Crystal record: HgZn4TeS4 (P1)

This crystal was built from HgZn4S5 (I-4; itself made from ZnS by substitution) by replacing 20% of the S by Te in an ordered pattern.

How was it computed?
PBEsol: plane-wave DFT (our DFT code), gave the structure
HSE06: hybrid DFT (VASP), at the PBEsol geometry
PET-OMAD-S: machine-learned potential, relaxed for itself

Computing times, on virtual CPUs of a shared Intel Xeon server
Method | k-points | One run
PBEsol (our DFT code) | 6×6×6 | 6.1 min on 1 CPU
r2SCAN-L (VASP) | 6×6×6 | not given
r2SCAN (our DFT code) | 6×6×6 | 3.2 min on 2 CPUs
HSE06 (VASP) | 3×3×3 | not given
PET-OMAD-S | n/a | under 1 s on 1 CPU
One run is the wall time to compute the 10-atom cell from scratch, at fixed geometry with those k-points, plus any analysis of its bands, orbitals and charges, which differs between methods.

Spin-orbit coupling is left out of the properties listed below, though the crystal holds Hg and Te. The formation energy's elemental references include the S8 molecule.

Where are the atoms?
The crystal is triclinic (P1). Its primitive cell in POSCAR format:
HgZn4TeS4
1.0
4.4022 -4.375 -2.7847
-4.4007 4.3961 -2.8156
4.4363 4.4106 2.7822
Te S Zn Hg
1 4 4 1
Direct
0.3815 0.0619 0.8982
0.7525 0.2465 0.4974
0.167 0.4791 0.1107
0.5105 0.6208 0.6714
0.945 0.8472 0.3248
0.408 0.212 0.5727
0.8464 0.4384 0.2328
0.1766 0.5596 0.7924
0.5972 0.8039 0.401
0.9652 0.9804 0.9985

What is known of its stability?
At 0 K, PBEsol finds no imaginary vibration at the zone centre. Its PBEsol energy of mixing from HgZn4S5 and HgZn4Te5 in the I-4 structure is +22 meV/atom.

What does the calculation predict?
Property | PBEsol | HSE06 | PET-OMAD-S
Band gap (eV) | 1.14 | 2.31 | n/a
Formation energy (eV/atom) | −0.606 | n/a | −0.602
Volume per atom (Å³) | 21.80 | n/a | 21.79
Bulk modulus (GPa) | n/a | n/a | 65

In PBEsol the gap is direct; the valence edge is mainly S p and Te p; the conduction edge is mainly Zn s and S s. The hybrid DD-r2SCANH+SOC in our DFT code has no result, as it needs a permittivity, and no sound one was reached.